Relaxed structures: Nb6VPd

Films of Nb6VPd with (100) faces were cut to different thicknesses. Each has the bulk's composition, and bare surfaces. Indices refer to the conventional cell of the ordered crystal (I4/mmm). On the tetragonal axes of the simpler crystal in which V and Pd aren't told apart, (100) is of the type {110}. The in-plane lattice was held at the bulk's, and all atoms relaxed.

The (100) surface of Nb6VPd (I4/mmm), 4.6 Å film, relaxed in r2SCAN:
16
Lattice="12.8839 0 0 0 4.6063 0 0 0 15.2845" pbc="T T F"
Nb 1.609 0 6.544
Nb 11.275 0 6.544
Pd 0 2.303 6.464
Nb 3.269 2.303 6.517
Nb 9.615 2.303 6.517
Nb 4.82 0 6.677
Nb 8.064 0 6.677
V 6.442 2.303 6.85
V 0 0 8.434
Nb 1.622 2.303 8.607
Nb 11.262 2.303 8.607
Nb 4.833 2.303 8.741
Nb 8.051 2.303 8.741
Nb 3.173 0 8.767
Pd 6.442 0 8.821
Nb 9.71 0 8.767

The (100) surface of Nb6VPd (I4/mmm), 4.6 Å film, relaxed in PBEsol:
16
Lattice="12.761 0 0 0 4.569 0 0 0 15.2845" pbc="T T F"
Pd 0 2.284 6.464
Nb 3.227 2.284 6.522
Nb 9.534 2.284 6.522
Nb 1.594 0 6.562
Nb 11.167 0 6.562
Nb 4.778 0 6.682
Nb 7.983 0 6.682
V 6.38 2.284 6.837
V 0 0 8.447
Nb 1.602 2.284 8.602
Nb 11.159 2.284 8.602
Nb 4.787 2.284 8.722
Nb 7.974 2.284 8.722
Nb 3.154 0 8.762
Pd 6.38 0 8.82
Nb 9.607 0 8.762

The (100) surface of Nb6VPd (I4/mmm), 6.9 Å film, relaxed in r2SCAN:
24
Lattice="12.8839 0 0 0 4.6063 0 0 0 17.5689" pbc="T T F"
Nb 4.834 0 6.496
Nb 8.05 0 6.496
Nb 3.325 2.303 6.483
Nb 9.559 2.303 6.483
Nb 1.611 0 6.606
Nb 11.273 0 6.606
Pd 0 2.303 6.63
V 6.442 2.303 6.615
V 0 0 8.784
Nb 3.204 0 8.784
Pd 6.442 0 8.784
Nb 9.68 0 8.784
Nb 1.625 2.303 8.784
Nb 4.873 2.303 8.784
Nb 8.01 2.303 8.784
Nb 11.259 2.303 8.784
Pd 0 2.303 10.939
Nb 1.611 0 10.963
Nb 11.273 0 10.963
V 6.442 2.303 10.954
Nb 4.834 0 11.073
Nb 8.05 0 11.073
Nb 3.325 2.303 11.086
Nb 9.559 2.303 11.086

The (100) surface of Nb6VPd (I4/mmm), 6.9 Å film, relaxed in PBEsol:
24
Lattice="12.761 0 0 0 4.569 0 0 0 17.5689" pbc="T T F"
Nb 4.789 0 6.519
Nb 7.972 0 6.519
Nb 3.281 2.284 6.5
Nb 9.48 2.284 6.5
Nb 1.597 0 6.618
Nb 11.164 0 6.618
Pd 0 2.284 6.633
V 6.38 2.284 6.637
V 0 0 8.784
Nb 3.174 0 8.784
Pd 6.38 0 8.784
Nb 9.587 0 8.784
Nb 1.604 2.284 8.784
Nb 4.821 2.284 8.784
Nb 7.94 2.284 8.784
Nb 11.157 2.284 8.784
Pd 0 2.284 10.936
V 6.38 2.284 10.932
Nb 1.597 0 10.951
Nb 4.789 0 11.05
Nb 7.972 0 11.05
Nb 11.164 0 10.951
Nb 3.281 2.284 11.069
Nb 9.48 2.284 11.069

The (100) surface of Nb6VPd (I4/mmm), 9.1 Å film, relaxed in r2SCAN:
32
Lattice="12.8839 0 0 0 4.6063 0 0 0 19.8534" pbc="T T F"
Nb 4.868 0 6.525
Nb 8.016 0 6.525
Nb 3.346 2.303 6.522
Nb 9.538 2.303 6.522
Nb 1.619 0 6.589
Nb 11.265 0 6.589
Pd 0 2.303 6.551
V 6.442 2.303 6.711
V 0 0 8.676
Nb 1.609 2.303 8.691
Nb 11.274 2.303 8.691
Nb 3.195 0 8.775
Pd 6.442 0 8.847
Nb 9.689 0 8.775
Nb 4.855 2.303 8.825
Nb 8.029 2.303 8.825
Nb 1.587 0 11.028
Nb 11.297 0 11.028
Pd 0 2.303 11.007
Nb 3.247 2.303 11.078
Nb 9.637 2.303 11.078
Nb 4.833 0 11.163
Nb 8.051 0 11.163
V 6.442 2.303 11.178
V 0 0 13.143
Nb 3.096 0 13.331
Pd 6.442 0 13.303
Nb 9.788 0 13.331
Nb 1.574 2.303 13.329
Nb 4.823 2.303 13.264
Nb 8.061 2.303 13.264
Nb 11.309 2.303 13.329

The (100) surface of Nb6VPd (I4/mmm), 9.1 Å film, relaxed in PBEsol:
32
Lattice="12.761 0 0 0 4.569 0 0 0 19.8534" pbc="T T F"
Nb 3.292 2.284 6.54
Nb 9.469 2.284 6.54
Nb 1.599 0 6.609
Nb 4.815 0 6.557
Nb 7.946 0 6.557
Nb 11.162 0 6.609
Pd 0 2.284 6.573
V 6.38 2.284 6.732
V 0 0 8.695
Nb 1.592 2.284 8.709
Nb 11.169 2.284 8.709
Nb 3.163 0 8.783
Pd 6.38 0 8.845
Nb 9.598 0 8.783
Nb 4.801 2.284 8.827
Nb 7.96 2.284 8.827
Nb 1.579 0 11.027
Nb 11.182 0 11.027
Pd 0 2.284 11.008
Nb 4.789 0 11.144
Nb 7.972 0 11.144
Nb 3.217 2.284 11.071
Nb 9.544 2.284 11.071
V 6.38 2.284 11.159
V 0 0 13.121
Nb 4.782 2.284 13.245
Nb 7.979 2.284 13.245
Nb 3.089 0 13.314
Pd 6.38 0 13.281
Nb 9.672 0 13.314
Nb 1.565 2.284 13.297
Nb 11.196 2.284 13.297

The (100) surface of Nb6VPd (I4/mmm), 11.4 Å film, relaxed in r2SCAN:
40
Lattice="12.8839 0 0 0 4.6063 0 0 0 22.1379" pbc="T T F"
Nb 4.846 0 6.474
Nb 8.038 0 6.474
Nb 3.34 2.303 6.505
Nb 9.544 2.303 6.505
Nb 1.615 0 6.61
Nb 11.269 0 6.61
Pd 0 2.303 6.594
V 6.442 2.303 6.644
V 0 0 8.742
Nb 1.605 2.303 8.738
Nb 11.278 2.303 8.738
Nb 3.185 0 8.766
Pd 6.442 0 8.751
Nb 9.698 0 8.766
Nb 4.862 2.303 8.788
Nb 8.022 2.303 8.788
Nb 1.59 0 11.069
Nb 4.854 0 11.069
Nb 8.03 0 11.069
Nb 11.294 0 11.069
Pd 0 2.303 11.069
Nb 3.299 2.303 11.069
V 6.442 2.303 11.069
Nb 9.585 2.303 11.069
Nb 4.862 2.303 13.35
Nb 8.022 2.303 13.35
V 0 0 13.396
Nb 3.185 0 13.372
Pd 6.442 0 13.387
Nb 9.698 0 13.372
Nb 1.605 2.303 13.399
Nb 11.278 2.303 13.399
Nb 1.615 0 15.527
Nb 11.269 0 15.527
Pd 0 2.303 15.544
V 6.442 2.303 15.494
Nb 3.34 2.303 15.633
Nb 9.544 2.303 15.633
Nb 4.846 0 15.664
Nb 8.038 0 15.664

The (100) surface of Nb6VPd (I4/mmm), 11.4 Å film, relaxed in PBEsol:
40
Lattice="12.761 0 0 0 4.569 0 0 0 22.1379" pbc="T T F"
Nb 4.798 0 6.519
Nb 7.963 0 6.519
Nb 3.291 2.284 6.535
Nb 9.47 2.284 6.535
Nb 1.596 0 6.636
Nb 11.165 0 6.636
Pd 0 2.284 6.617
V 6.38 2.284 6.681
V 0 0 8.759
Nb 3.155 0 8.783
Pd 6.38 0 8.774
Nb 9.606 0 8.783
Nb 1.587 2.284 8.759
Nb 4.811 2.284 8.805
Nb 7.95 2.284 8.805
Nb 11.174 2.284 8.759
Nb 1.576 0 11.069
Nb 4.806 0 11.069
Nb 7.955 0 11.069
Nb 11.185 0 11.069
Pd 0 2.284 11.069
Nb 3.263 2.284 11.069
V 6.38 2.284 11.069
Nb 9.498 2.284 11.069
Nb 4.811 2.284 13.333
Nb 7.95 2.284 13.333
V 0 0 13.379
Nb 3.155 0 13.355
Pd 6.38 0 13.364
Nb 9.606 0 13.355
Nb 1.587 2.284 13.379
Nb 11.174 2.284 13.379
Nb 1.596 0 15.502
Nb 11.165 0 15.502
Pd 0 2.284 15.521
V 6.38 2.284 15.457
Nb 4.798 0 15.619
Nb 7.963 0 15.619
Nb 3.291 2.284 15.603
Nb 9.47 2.284 15.603
